Crystal record: Re6GaIr (P4/nmm)

Re6GaIr was built from Re3Ir (I4/mmm) by making a 2 + 2 superlattice of Ir and Ga (001) planes.

The geometry is from r2SCAN (VASP, 450 eV cutoff) under symmetry constraints. Values from the machine-learned potential PET-OMat-S follow a separate relaxation.

Computing times, on virtual CPUs of a shared server
Method | k-points | One run
r2SCAN (VASP) | 9×9×2 | not given
r2SCAN (GPAW) | 9×9×2 | 7.2 min on 8 CPUs
PET-OMat-S | n/a | under 1 s on 1 CPU
One run is the wall time to compute the 16-atom cell from scratch, at fixed geometry with those k-points, plus any analysis of its bands, orbitals and charges, which differs between methods.

The density of states is a broadened average over interpolated bands, and can be 20% or more from the value at the Fermi level itself.

The crystal is tetragonal (P4/nmm). Its primitive cell in POSCAR format:
Re6GaIr
1.0
3.8974 0 0
0 3.8974 0
0 0 15.4536
Re Ga Ir
12 2 2
Direct
0 0.5 0.125
0 0.5 0.625
0.5 0 0.3783
0.5 0 0.8717
0.5 0 0.125
0.5 0 0.625
0 0.5 0.3783
0 0.5 0.8717
0.5 0.5 0.0096
0.5 0.5 0.4923
0 0 0.2404
0 0 0.7577
0 0 0.9945
0.5 0.5 0.2555
0 0 0.5006
0.5 0.5 0.7494

Method | Formation energy (eV/atom) | Volume per atom (Å³) | Bulk modulus (GPa) | Density of states within 0.4 eV of E_F (states/eV per atom)
r2SCAN | 0.068 | 14.67 | n/a | 0.82
PET-OMat-S | 0.073 | 15.06 | 270 | n/a

It has no band gap in r2SCAN, and the states at the Fermi level are mainly Re d. SCAN in the program VASP has no result, as it failed a test of convergence.

At 0 K, PET-OMat-S finds no imaginary vibration in a supercell of 64 atoms. In r2SCAN it is unstable against its elements.